Relaxed structures: ZrSnS3Se

Sheets with different numbers of (100) layers were taken from layered ZrSnS3Se, stacked as in the bulk. Indices refer to the conventional cell of the ordered crystal (Cm). Each sheet stands free in vacuum, and its atoms and in-plane lattice relaxed.

ZrSnS3Se (Cm), relaxed in rev-vdW-DF2 (CP2K):
{"group": "Cm", "cell": {"a": 13.243, "b": 3.725, "c": 6.58, "beta": 117.46}, "sites": [["S", "2a", 0.1242, 0.5, 0.9599], ["S", "2a", 0.128, 0, 0.4552], ["S", "2a", 0.3816, 0.5, 0.5345], ["Se", "2a", 0.3613, 0, 0.0503], ["Sn", "2a", 0.4884, 0.5, 0.9794], ["Zr", "2a", 0.0164, 0.5, 0.5206]]}

A sheet of ZrSnS3Se (Cm), 1 layer, relaxed in HSE06+D3 (VASP):
6
Lattice="3.6832 0 0 0 6.4801 0 0 0 16.1328" pbc="T T F"
S 0 2.147 6.525
S 1.842 5.494 6.559
Zr 1.842 3.275 7.857
Sn 0 6.445 8.072
S 0 4.231 9.382
Se 1.842 1.088 9.592

A sheet of ZrSnS3Se (Cm), 1 layer, relaxed in rVV10 (our DFT code):
6
Lattice="3.7409 0 0 0 6.6149 0 0 0 16.1328" pbc="T T F"
S 0 2.214 6.483
S 1.87 5.619 6.549
Zr 1.87 3.346 7.771
Sn 0 6.53 8.156
S 0 4.269 9.395
Se 1.87 1.173 9.633

A sheet of ZrSnS3Se (Cm), 1 layer, relaxed in r2SCAN+D3(BJ) (our DFT code):
6
Lattice="3.6969 0 0 0 6.4956 0 0 0 16.1328" pbc="T T F"
S 0 2.147 6.525
S 1.848 5.502 6.551
Zr 1.848 3.285 7.857
Sn 0 6.465 8.07
S 0 4.244 9.385
Se 1.848 1.092 9.6

A sheet of ZrSnS3Se (Cm), 1 layer, relaxed in rev-vdW-DF2 (CP2K):
6
Lattice="3.7066 0 0 0 6.5611 0 0 0 16.1328" pbc="T T F"
S 0 2.196 6.485
S 1.853 5.556 6.543
Zr 1.853 3.319 7.773
Sn 0 6.484 8.156
S 0 4.221 9.393
Se 1.853 1.188 9.639

A sheet of ZrSnS3Se (Cm), 2 layers, relaxed in HSE06+D3 (VASP):
12
Lattice="3.6828 0 0 0 6.4772 0 0 0 22.0427" pbc="T T F"
S 0 2.12 6.387
S 1.841 5.466 6.418
Zr 1.841 3.25 7.721
Sn 0 6.417 7.929
S 0 4.205 9.242
Se 1.841 1.061 9.448
S 0 2.035 12.611
S 1.841 5.16 12.577
Zr 0 6.289 13.905
Sn 1.841 2.985 14.124
S 1.841 0.771 15.431
Se 0 4.107 15.644

A sheet of ZrSnS3Se (Cm), 2 layers, relaxed in rVV10 (our DFT code):
12
Lattice="3.7464 0 0 0 6.6193 0 0 0 22.0427" pbc="T T F"
S 0 2.227 6.468
S 1.873 5.636 6.528
Zr 1.873 3.364 7.754
Sn 0 6.545 8.132
S 0 4.282 9.373
Se 1.873 1.184 9.611
S 1.873 5.26 12.418
S 0 2.047 12.473
Zr 0 6.392 13.711
Sn 1.873 2.971 14.08
S 1.873 0.705 15.323
Se 0 4.217 15.565

A sheet of ZrSnS3Se (Cm), 2 layers, relaxed in r2SCAN+D3(BJ) (our DFT code):
12
Lattice="3.6967 0 0 0 6.4924 0 0 0 22.0427" pbc="T T F"
S 0 2.128 6.479
S 1.848 5.472 6.495
Zr 1.848 3.264 7.822
Sn 0 6.443 8.004
S 0 4.224 9.337
Se 1.848 1.061 9.544
S 0 2.033 12.514
S 1.848 5.162 12.486
Zr 0 6.303 13.81
Sn 1.848 2.991 14.039
S 1.848 0.769 15.342
Se 0 4.118 15.563

A sheet of ZrSnS3Se (Cm), 2 layers, relaxed in rev-vdW-DF2 (CP2K):
12
Lattice="3.7147 0 0 0 6.5668 0 0 0 22.0427" pbc="T T F"
S 0 2.212 6.478
S 1.857 5.572 6.537
Zr 1.857 3.33 7.766
Sn 0 6.484 8.152
S 0 4.223 9.387
Se 1.857 1.189 9.621
S 1.857 5.234 12.399
S 0 2.024 12.461
Zr 0 6.345 13.698
Sn 1.857 2.958 14.073
S 1.857 0.69 15.306
Se 0 4.213 15.556
